Relaxed structures: Sc6Ru3Pd2

In Sc6Ru3Pd2, every Pd atom was replaced by Rh, Pt or Au. Each began in the structure of Sc6Ru3Pd2, and the atoms and the lattice relaxed within its symmetry.

Sc6Ru3Pd2 (Immm), relaxed in LDA (VASP):
{"group": "Immm", "cell": {"a": 4.492, "b": 6.242, "c": 13.399}, "sites": [["Pd", "4i", 0, 0, 0.1647], ["Ru", "2b", 0, 0.5, 0.5], ["Ru", "4j", 0, 0.5, 0.1719], ["Sc", "4g", 0, 0.2599, 0], ["Sc", "8l", 0, 0.2442, 0.3376]]}

Sc6Ru3Pd2 (Immm), relaxed in r2SCAN+SOC (our DFT code):
{"group": "Immm", "cell": {"a": 4.574, "b": 6.35, "c": 13.646}, "sites": [["Pd", "4i", 0, 0, 0.1647], ["Ru", "2b", 0, 0.5, 0.5], ["Ru", "4j", 0, 0.5, 0.1714], ["Sc", "4g", 0, 0.2595, 0], ["Sc", "8l", 0, 0.2445, 0.3373]]}

Sc6Ru3Rh2 (Immm), relaxed in PBEsol (GPAW):
{"group": "Immm", "cell": {"a": 4.51, "b": 6.274, "c": 13.428}, "sites": [["Rh", "4i", 0, 0, 0.1642], ["Ru", "2b", 0, 0.5, 0.5], ["Ru", "4j", 0, 0.5, 0.1706], ["Sc", "4g", 0, 0.2547, 0], ["Sc", "8l", 0, 0.2471, 0.3348]]}

Sc6Ru3Rh2 (Immm), relaxed in r2SCAN+SOC (our DFT code):
{"group": "Immm", "cell": {"a": 4.543, "b": 6.323, "c": 13.546}, "sites": [["Rh", "4i", 0, 0, 0.1642], ["Ru", "2b", 0, 0.5, 0.5], ["Ru", "4j", 0, 0.5, 0.17], ["Sc", "4g", 0, 0.2538, 0], ["Sc", "8l", 0, 0.2476, 0.3343]]}

Sc6Ru3Rh2 (Immm), relaxed in HSE06 (our DFT code):
{"group": "Immm", "cell": {"a": 4.536, "b": 6.327, "c": 13.506}, "sites": [["Rh", "4i", 0, 0, 0.164], ["Ru", "2b", 0, 0.5, 0.5], ["Ru", "4j", 0, 0.5, 0.17], ["Sc", "4g", 0, 0.2537, 0], ["Sc", "8l", 0, 0.2477, 0.3342]]}

Sc6Ru3Pt2 (Immm), relaxed in PBEsol (GPAW):
{"group": "Immm", "cell": {"a": 4.542, "b": 6.265, "c": 13.546}, "sites": [["Pt", "4i", 0, 0, 0.1646], ["Ru", "2b", 0, 0.5, 0.5], ["Ru", "4j", 0, 0.5, 0.1719], ["Sc", "4g", 0, 0.2601, 0], ["Sc", "8l", 0, 0.2442, 0.3371]]}

Sc6Ru3Pt2 (Immm), relaxed in r2SCAN+SOC (our DFT code):
{"group": "Immm", "cell": {"a": 4.578, "b": 6.305, "c": 13.666}, "sites": [["Pt", "4i", 0, 0, 0.1645], ["Ru", "2b", 0, 0.5, 0.5], ["Ru", "4j", 0, 0.5, 0.1711], ["Sc", "4g", 0, 0.2597, 0], ["Sc", "8l", 0, 0.2445, 0.3364]]}

Sc6Ru3Pt2 (Immm), relaxed in HSE06 (our DFT code):
{"group": "Immm", "cell": {"a": 4.574, "b": 6.3, "c": 13.654}, "sites": [["Pt", "4i", 0, 0, 0.164], ["Ru", "2b", 0, 0.5, 0.5], ["Ru", "4j", 0, 0.5, 0.1716], ["Sc", "4g", 0, 0.261, 0], ["Sc", "8l", 0, 0.244, 0.3364]]}

Sc6Ru3Au2 (Immm), relaxed in PBEsol (GPAW):
{"group": "Immm", "cell": {"a": 4.563, "b": 6.395, "c": 13.606}, "sites": [["Au", "4i", 0, 0, 0.1642], ["Ru", "2b", 0, 0.5, 0.5], ["Ru", "4j", 0, 0.5, 0.1735], ["Sc", "4g", 0, 0.2662, 0], ["Sc", "8l", 0, 0.2403, 0.3403]]}

Sc6Ru3Au2 (Immm), relaxed in LDA (VASP):
{"group": "Immm", "cell": {"a": 4.521, "b": 6.33, "c": 13.482}, "sites": [["Au", "4i", 0, 0, 0.1643], ["Ru", "2b", 0, 0.5, 0.5], ["Ru", "4j", 0, 0.5, 0.1735], ["Sc", "4g", 0, 0.2665, 0], ["Sc", "8l", 0, 0.24, 0.3405]]}

Sc6Ru3Au2 (Immm), relaxed in r2SCAN+SOC (our DFT code):
{"group": "Immm", "cell": {"a": 4.603, "b": 6.412, "c": 13.734}, "sites": [["Au", "4i", 0, 0, 0.1643], ["Ru", "2b", 0, 0.5, 0.5], ["Ru", "4j", 0, 0.5, 0.1731], ["Sc", "4g", 0, 0.2652, 0], ["Sc", "8l", 0, 0.2407, 0.3401]]}

Sc6Ru3Au2 (Immm), relaxed in HSE06 (our DFT code):
{"group": "Immm", "cell": {"a": 4.62, "b": 6.379, "c": 13.741}, "sites": [["Au", "4i", 0, 0, 0.1642], ["Ru", "2b", 0, 0.5, 0.5], ["Ru", "4j", 0, 0.5, 0.1738], ["Sc", "4g", 0, 0.2663, 0], ["Sc", "8l", 0, 0.2399, 0.3411]]}
